Relaxed structures: HfRhAs

In HfRhAs, one Hf atom in 8 was replaced by Sc or Y. All runs used one cell of 24 atoms, in which the atoms and the lattice relaxed.

Sc substituting for Hf in HfRhAs (F-43m), 1 in 8, relaxed in r2SCAN (our DFT code):
{"group": "F-43m", "cell": {"a": 12.093}, "sites": [["As", "4c", 0.25, 0.25, 0.25], ["As", "4d", 0.25, 0.25, 0.75], ["As", "24f", 0, 0, 0.2491], ["Hf", "4b", 0, 0, 0.5], ["Hf", "24g", 0, 0.25, 0.25], ["Rh", "16e", 0.1248, 0.1248, 0.6248], ["Rh", "16e", 0.1266, 0.1266, 0.1266], ["Sc", "4a", 0, 0, 0]]}

Sc substituting for Hf in HfRhAs (F-43m), 1 in 8, relaxed in PBEsol (VASP):
{"group": "F-43m", "cell": {"a": 12.015}, "sites": [["As", "4c", 0.25, 0.25, 0.25], ["As", "4d", 0.25, 0.25, 0.75], ["As", "24f", 0, 0, 0.2492], ["Hf", "4b", 0, 0, 0.5], ["Hf", "24g", 0, 0.25, 0.75], ["Rh", "16e", 0.1248, 0.1248, 0.6248], ["Rh", "16e", 0.1266, 0.1266, 0.1266], ["Sc", "4a", 0, 0, 0]]}

Sc substituting for Hf in HfRhAs (F-43m), 1 in 8, relaxed in LDA (GPAW):
{"group": "F-43m", "cell": {"a": 11.95}, "sites": [["As", "4c", 0.25, 0.25, 0.25], ["As", "4d", 0.25, 0.25, 0.75], ["As", "24f", 0, 0, 0.2491], ["Hf", "4b", 0, 0, 0.5], ["Hf", "24g", 0.0001, 0.25, 0.75], ["Rh", "16e", 0.1248, 0.1248, 0.6248], ["Rh", "16e", 0.1263, 0.1263, 0.1263], ["Sc", "4a", 0, 0, 0]]}

Y substituting for Hf in HfRhAs (F-43m), 1 in 8, relaxed in r2SCAN (our DFT code):
{"group": "F-43m", "cell": {"a": 12.152}, "sites": [["As", "4c", 0.25, 0.25, 0.25], ["As", "4d", 0.25, 0.25, 0.75], ["As", "24f", 0, 0, 0.2519], ["Hf", "4b", 0, 0, 0.5], ["Hf", "24g", 0.0001, 0.25, 0.75], ["Rh", "16e", 0.1248, 0.1248, 0.6248], ["Rh", "16e", 0.1294, 0.1294, 0.1294], ["Y", "4a", 0, 0, 0]]}

Y substituting for Hf in HfRhAs (F-43m), 1 in 8, relaxed in PBEsol (VASP):
{"group": "F-43m", "cell": {"a": 12.071}, "sites": [["As", "4c", 0.25, 0.25, 0.25], ["As", "4d", 0.25, 0.25, 0.75], ["As", "24f", 0, 0, 0.2518], ["Hf", "4b", 0, 0, 0.5], ["Hf", "24g", 0.0003, 0.25, 0.75], ["Rh", "16e", 0.1249, 0.1249, 0.6249], ["Rh", "16e", 0.1291, 0.1291, 0.1291], ["Y", "4a", 0, 0, 0]]}

Y substituting for Hf in HfRhAs (F-43m), 1 in 8, relaxed in LDA (GPAW):
{"group": "F-43m", "cell": {"a": 12.005}, "sites": [["As", "4c", 0.25, 0.25, 0.25], ["As", "4d", 0.25, 0.25, 0.75], ["As", "24f", 0, 0, 0.2517], ["Hf", "4b", 0, 0, 0.5], ["Hf", "24g", 0.0004, 0.25, 0.75], ["Rh", "16e", 0.1249, 0.1249, 0.6249], ["Rh", "16e", 0.129, 0.129, 0.129], ["Y", "4a", 0, 0, 0]]}
